Ho2PrCr6Bi6 (C2)

The starting structure is that of SrCa2Fe6As6 (C2/m), with Sr replaced by Pr, Fe replaced by Cr, Ca replaced by Ho, and As replaced by Bi.

VASP relaxed the atoms and the lattice in PBE, with PBE PAW potentials (Cr_pv, Pr_3, Ho_3, Bi), a 520 eV cutoff, Gaussian smearing of 0.1 eV and 5×5×4 k-points along the computed cell's own vectors. The spins are collinear and spin–orbit coupling is left out, so no moment has an orbital part. An atom's moment is the part within a sphere round it, so the atoms' moments needn't add up to the cell's. In a test, such moments on V to Ni lay typically 0.2 to 0.4 μB from measured ordered moments. In a test, a search of spin orders like the one below ended with antiparallel spins for three in four known antiferromagnets, and with parallel ones for seven in eight ferromagnets.

Computing times, on virtual CPUs of a shared Intel Xeon server
Method | k-points | Work | Runs | Total CPU time
PBE (VASP) | 5×5×4 | 1 cell of 15 atoms, relaxed | 24 | 24 h
A total includes any relaxation, mostly from another method's geometry, and further runs for band edges, spin states, other properties or references, whose cells and meshes can differ.

A machine-learned potential finds that the relaxed structure, once disturbed, distorts and gains about 77 meV per atom or more. The atoms moved far, or the cell changed much in shape, as it relaxed. So its bonds may not be those of the starting structure. The 4f electrons of Pr are frozen in the core, as in Pr³⁺, so no computed moment includes theirs. By Hund's rules the free ion has 3.2 μB, from spin and orbit together, and a crystal's field can lower that. The 4f electrons of Ho are frozen in the core, as in Ho³⁺, so no computed moment includes theirs. By Hund's rules the free ion has 10 μB, from spin and orbit together, and a crystal's field can lower that. The PBE formation energy is against the pure elements, each relaxed by the same method, and has no fitted corrections. In a test on known compounds, such values lay typically 0.05 eV per atom from measured enthalpies, and over 0.18 in one case of ten.

The crystal is monoclinic (C2). Its 15-atom cell in JSON:
{"lattice_angstrom": [[8.3185, -3.0099, -0.953], [8.3185, 3.0099, -0.953], [-2.6011, 0.0, 7.8669]], "species": ["Cr", "Cr", "Cr", "Cr", "Cr", "Cr", "Pr", "Ho", "Ho", "Bi", "Bi", "Bi", "Bi", "Bi", "Bi"], "fractional": [[0.3104, 0.9388, 0.7828], [0.84, 0.16, 0.5], [0.0612, 0.6896, 0.2172], [0.2692, 0.7308, 0.5], [0.6424, 0.0891, 0.2232], [0.9109, 0.3576, 0.7768], [0.994, 0.006, 0.0], [0.2957, 0.345, 0.8447], [0.655, 0.7043, 0.1553], [0.1715, 0.1294, 0.48], [0.5216, 0.4885, 0.2207], [0.7501, 0.8043, 0.8697], [0.5115, 0.4784, 0.7793], [0.8706, 0.8285, 0.52], [0.1957, 0.2499, 0.1303]]}

Spin moments in μB, without the 4f electrons of Pr and Ho, in the same order of atoms:
PBE: −3.01 −2.80 −3.01 2.88 3.03 3.03 0.02 −0.01 −0.01 −0.01 −0.01 −0.01 −0.01 −0.01 −0.01

Net spin moment of the 15-atom cell, without the 4f electrons of Pr and Ho: PBE gives 0.05 μB
Formation energy: PBE gives 0.062 eV/atom
Volume: PBE gives 25.27 Å³ per atom

In PBE the state given has antiparallel spins that cancel, and no gap or one of under 0.1 eV. Its spins started with sizes of 3 μB on Cr. The crystal was first relaxed from a start with parallel spins, and two other patterns of signs were then tried at that geometry. The lower lay 250 meV per atom of Cr below the first state, so it was relaxed in its turn and is the one given. The first had parallel spins, with a net moment of 23.82 μB for this cell. An order that wasn't tried may lie lower. The relaxation kept the symmetry of the atoms and their starting spins. Any distortions of under 0.02 Å were then averaged out. The crystal started in the space group C2/m and ended in C2. That change may belong to this one state at 0 K, and need not be seen in a sample.

As the formation energy is positive, the crystal is unstable against its elements in this method.